Relaxed structures: HfMoN2

A uniaxial stress strained HfMoN2 along [1-100]. Positive strain is tensile. The atoms and the rest of the lattice relaxed, so that the only stress is the imposed one.

HfMoN2 (P-6m2), -1% uniaxial strain along [1-100], relaxed in PBE (VASP):
{"group": "Amm2", "cell": {"a": 5.834, "b": 2.966, "c": 5.072}, "sites": [["Hf", "2a", 0, 0, 0.6669], ["Mo", "2b", 0.5, 0, 0.667], ["N", "4c", 0.2687, 0, 0.3331]]}

HfMoN2 (P-6m2), -2% uniaxial strain along [1-100], relaxed in PBE (VASP):
{"group": "Amm2", "cell": {"a": 5.844, "b": 2.975, "c": 5.021}, "sites": [["Hf", "2a", 0, 0, 0.6672], ["Mo", "2b", 0.5, 0, 0.6674], ["N", "4c", 0.269, 0, 0.3327]]}

HfMoN2 (P-6m2), -3% uniaxial strain along [1-100], relaxed in PBE (VASP):
{"group": "Amm2", "cell": {"a": 5.854, "b": 2.985, "c": 4.97}, "sites": [["Hf", "2a", 0, 0, 0.6673], ["Mo", "2b", 0.5, 0, 0.6678], ["N", "4c", 0.2693, 0, 0.3324]]}

HfMoN2 (P-6m2), -3% uniaxial strain along [1-100], other dimensions held, relaxed in PBE (VASP):
{"group": "Amm2", "cell": {"a": 5.823, "b": 2.958, "c": 4.97}, "sites": [["Hf", "2a", 0, 0, 0.6674], ["Mo", "2b", 0.5, 0, 0.6675], ["N", "4c", 0.2687, 0, 0.3325]]}
